Zr2NbS3Te3 (P3m1)

Zr2NbS3Te3 was derived from Hf2NbS3Te3 (P3m1; itself made from HfS2 by substitution) by replacing Hf by Zr.

The geometry is from r2SCAN+D3(BJ) (VASP, 450 eV cutoff) under symmetry constraints. Single-point runs followed with the hybrid HSE06+D3(BJ) (VASP). Values from rev-vdW-DF2 (VASP) follow a separate relaxation.

Computing times, on virtual CPUs of a shared Intel Xeon server
Method | k-points | One run
r2SCAN+D3(BJ) (VASP) | 10×10×2 | not given
r2SCAN+D3(BJ) (GPAW) | 10×10×2 | 10 min on 8 CPUs
rev-vdW-DF2 (VASP) | 10×10×2 | not given
LAK (VASP) | 10×10×2 | not given
HSE06+D3(BJ) (VASP) | 10×10×2 | not given
PBEsol+DMFT (w2dynamics) | 10×10×2 | not given
One run is the wall time to compute the 9-atom cell from scratch, at fixed geometry with those k-points, plus any analysis of its bands, orbitals and charges, which differs between methods. HSE06+D3(BJ) (VASP) takes its exact exchange from every second k-point along each axis. DMFT's k-points and times are for primitive cells, which can have fewer atoms, and one run covers its bands and all the iterations of its loop.

The formation energy's elemental references include the S8 molecule. HSE06+D3(BJ) tends to make a metal's bands too wide and its moments too large, so a GGA is often nearer to measurement. The density of states is a broadened average over interpolated bands, and can be 20% or more from the value at the Fermi level itself.

data_Zr2NbS3Te3
_symmetry_space_group_name_H-M 'P3m1'
_symmetry_Int_Tables_number 156
_cell_length_a 3.698
_cell_length_b 3.698
_cell_length_c 19.101
_cell_angle_alpha 90
_cell_angle_beta 90
_cell_angle_gamma 120
loop_
_atom_site_label
_atom_site_fract_x
_atom_site_fract_y
_atom_site_fract_z
S1 0.3333 0.6667 0.0783
S2 0.3333 0.6667 0.4093
S3 0.6667 0.3333 0.9279
Nb1 0 0 0.3402
Te1 0.6667 0.3333 0.2426
Te2 0.6667 0.3333 0.5665
Te3 0.3333 0.6667 0.7659
Zr1 0 0 0.003
Zr2 0 0 0.6663

Method | Formation energy (eV/atom) | Volume per atom (Å³) | Density of states at E_F (states/eV per atom)
r2SCAN+D3(BJ) | −1.211 | 25.13 | 0.53
HSE06+D3(BJ) | n/a | n/a | 0.40
rev-vdW-DF2 | −1.094 | 24.56 | 0.59

It has no band gap in r2SCAN+D3(BJ), and the states at the Fermi level are mainly Nb d and Zr d. It has none in HSE06+D3(BJ) either. Dynamical mean-field theory (PBEsol+DMFT in w2dynamics; U = 3 eV and J = 0.48 eV on Nb d; a static U of 3 eV on S p and 2 eV on Te p) describes the paramagnet at 600 K. Such results depend on U and J, and some true Mott insulators stay metals. The paramagnet is a Fermi liquid. It has a mass enhancement of 1.2 and no large unscreened d moment.